Relaxed structures: K

In pure K, every K atom was replaced by Na, Cs or Pb. Each began in the structure of K, and the atoms and the lattice relaxed within its symmetry.

K (Im-3m), relaxed in WC (GPAW):
{"group": "Im-3m", "cell": {"a": 5.257}, "sites": [["K", "2a", 0, 0, 0]]}

Na (Im-3m), relaxed in r2SCAN (VASP):
{"group": "Im-3m", "cell": {"a": 4.217}, "sites": [["Na", "2a", 0, 0, 0]]}

Pb (Im-3m), unstable to distortion according to a learned potential, relaxed in WC (GPAW):
{"group": "Im-3m", "cell": {"a": 3.91}, "sites": [["Pb", "2a", 0, 0, 0]]}
